Relaxed structures: KLaTi2O6

One point defect at a time was put into KLaTi2O6: O vacancy (site 3 of 3); K vacancy; Ti vacancy. The perfect cell has 40 atoms. Its lattice was held, and the atoms relaxed.

A neutral O vacancy (site 3 of 3) in KLaTi2O6 (P4/mmm), 40-atom cell, spin-polarized, relaxed in LDA (GPAW):
{"group": "I4/mmm", "cell": {"a": 7.702, "c": 15.495}, "sites": [["K", "8h", 0.2466, 0.2466, 0], ["La", "8f", 0.25, 0.25, 0.25], ["O", "2a", 0, 0, 0], ["O", "4c", 0, 0.5, 0], ["O", "4d", 0, 0.5, 0.25], ["O", "4e", 0, 0, 0.2488], ["O", "16n", 0, 0.247, 0.3693], ["O", "16n", 0, 0.2494, 0.1363], ["Ti", "4e", 0, 0, 0.1199], ["Ti", "4e", 0, 0, 0.3643], ["Ti", "8g", 0, 0.5, 0.1214]]}

A neutral K vacancy in KLaTi2O6 (P4/mmm), 40-atom cell, spin-polarized, relaxed in LDA (GPAW):
{"group": "I4/mmm", "cell": {"a": 7.702, "c": 15.495}, "sites": [["K", "2b", 0, 0, 0.5], ["K", "4c", 0, 0.5, 0], ["La", "4d", 0, 0.5, 0.25], ["La", "4e", 0, 0, 0.2512], ["O", "8f", 0.25, 0.25, 0.25], ["O", "8h", 0.2462, 0.2462, 0.5], ["O", "16n", 0, 0.2498, 0.3642], ["O", "16n", 0, 0.2526, 0.1371], ["Ti", "16m", 0.2476, 0.2476, 0.1205]]}

A neutral Ti vacancy in KLaTi2O6 (P4/mmm), 40-atom cell, spin-polarized, relaxed in LDA (GPAW):
{"group": "I4mm", "cell": {"a": 7.702, "c": 15.495}, "sites": [["K", "8c", 0.2362, 0.2362, 0.2564], ["La", "8c", 0.2444, 0.2444, 0.496], ["O", "2a", 0, 0, 0.2391], ["O", "2a", 0, 0, 0.5011], ["O", "2a", 0, 0, 0.7486], ["O", "2a", 0, 0, 0.9954], ["O", "4b", 0, 0.5, 0.249], ["O", "4b", 0, 0.5, 0.4997], ["O", "8d", 0, 0.2491, 0.8832], ["O", "8d", 0, 0.2495, 0.6125], ["O", "8d", 0, 0.2529, 0.1112], ["O", "8d", 0, 0.261, 0.394], ["Ti", "2a", 0, 0, 0.1276], ["Ti", "2a", 0, 0, 0.6312], ["Ti", "2a", 0, 0, 0.8721], ["Ti", "4b", 0, 0.5, 0.1292], ["Ti", "4b", 0, 0.5, 0.3722]]}
